Crystal record: Tm2Pt6Ni2P (Amm2)

The starting structure is that of Ce2Pt8P (Amm2), with Ce replaced by Tm, and the Pt on one of its sites replaced by Ni.

Method
VASP relaxed the atoms and the lattice in PBE, with PBE PAW potentials (P, Ni_pv, Tm_3, Pt), a 520 eV cutoff, Gaussian smearing of 0.1 eV and 6×5×5 k-points along the computed cell's own vectors. The spins are collinear and spin–orbit coupling is left out, so no moment has an orbital part. An atom's moment is the part within a sphere round it, so the atoms' moments needn't add up to the cell's.

Computing times, on virtual CPUs of a shared server
Method | k-points | Work | Runs | Total CPU time
PBE (VASP) | 6×5×5 | 1 cell of 11 atoms, relaxed | 6 | 8.6 h
A total includes any relaxation, mostly from another method's geometry, and further runs for band edges, spin states, other properties or references, whose cells and meshes can differ.

The 4f electrons of Tm are frozen in the core, as in Tm³⁺, so no computed moment includes theirs. By Hund's rules the free ion has 7 μB, from spin and orbit together, and a crystal's field can lower that. The PBE formation energy is against the pure elements, each relaxed by the same method, and has no fitted corrections. In a test on known compounds, such values lay typically 0.05 eV per atom from measured enthalpies, and over 0.18 in one case of ten. It doesn't show whether the crystal is stable against other compounds.

Structure
The crystal is orthorhombic, Amm2 (No. 38), with a = 4.251 Å, b = 15.975 Å, c = 5.422 Å. These and the sites are of the conventional cell, and the computed one has 11 atoms.

Element | Site | Position | Spin moment in PBE, without the 4f electrons of Tm (μB)
P | 2a | 0, 0, 0.7663 | 0.00
Ni | 4d | 0, 0.3925, 0.4987 | 0.00
Tm | 4e | 1/2, 0.3742, 0.0083 | 0.00
Pt | 4d | 0, 0.2454, 0.2702 | 0.00
Pt | 4e | 1/2, 0.1918, 0.0099 | 0.00
Pt | 2b | 1/2, 0, 0.9892 | 0.00
Pt | 2a | 0, 0, 0.3567 | 0.00

Results
Net spin moment of the 11-atom cell, without the 4f electrons of Tm: PBE gives 0.00 μB
Formation energy: PBE gives −0.829 eV/atom
Volume: PBE gives 16.74 Å³ per atom

In PBE the state given has no atom with a moment of 0.1 μB or more, and no gap or one of under 0.1 eV. Its spins started with sizes of 1.5 μB on Ni. The crystal was first relaxed from a start with parallel spins, and two other patterns of signs were then tried at that geometry. Both ended with much the same moments as the first. An order that wasn't tried may lie lower. The relaxation kept the symmetry of the atoms and their starting spins. Any distortions of under 0.02 Å were then averaged out.